Relaxed structures: Ca4ZnO5

A uniaxial stress strained Ca4ZnO5 along [001]. Positive strain is tensile. The atoms and the rest of the lattice relaxed, so that the only stress is the imposed one.

Ca4ZnO5 (I4/mmm), -3% uniaxial strain along [001], relaxed in PBE (VASP):
{"group": "I4/mmm", "cell": {"a": 3.413, "c": 22.784}, "sites": [["Ca", "4e", 0, 0, 0.0946], ["Ca", "4e", 0, 0, 0.3019], ["O", "2a", 0, 0, 0], ["O", "4e", 0, 0, 0.1991], ["O", "4e", 0, 0, 0.407], ["Zn", "2b", 0, 0, 0.5]]}

Ca4ZnO5 (I4/mmm), -1.5% uniaxial strain along [001], relaxed in PBE (VASP):
{"group": "I4/mmm", "cell": {"a": 3.398, "c": 23.137}, "sites": [["Ca", "4e", 0, 0, 0.0943], ["Ca", "4e", 0, 0, 0.3019], ["O", "2a", 0, 0, 0], ["O", "4e", 0, 0, 0.1989], ["O", "4e", 0, 0, 0.407], ["Zn", "2b", 0, 0, 0.5]]}

Ca4ZnO5 (I4/mmm), +1.5% uniaxial strain along [001], relaxed in PBE (VASP):
{"group": "I4/mmm", "cell": {"a": 3.372, "c": 23.841}, "sites": [["Ca", "4e", 0, 0, 0.0936], ["Ca", "4e", 0, 0, 0.3018], ["O", "2a", 0, 0, 0], ["O", "4e", 0, 0, 0.1988], ["O", "4e", 0, 0, 0.4072], ["Zn", "2b", 0, 0, 0.5]]}

Ca4ZnO5 (I4/mmm), +3% uniaxial strain along [001], relaxed in PBE (VASP):
{"group": "I4/mmm", "cell": {"a": 3.36, "c": 24.194}, "sites": [["Ca", "4e", 0, 0, 0.0931], ["Ca", "4e", 0, 0, 0.3017], ["O", "2a", 0, 0, 0], ["O", "4e", 0, 0, 0.1987], ["O", "4e", 0, 0, 0.4074], ["Zn", "2b", 0, 0, 0.5]]}

Ca4ZnO5 (I4/mmm), +3% uniaxial strain along [001], other dimensions held, relaxed in PBE (VASP):
{"group": "I4/mmm", "cell": {"a": 3.384, "c": 24.194}, "sites": [["Ca", "4e", 0, 0, 0.0929], ["Ca", "4e", 0, 0, 0.3017], ["O", "2a", 0, 0, 0], ["O", "4e", 0, 0, 0.1987], ["O", "4e", 0, 0, 0.4077], ["Zn", "2b", 0, 0, 0.5]]}
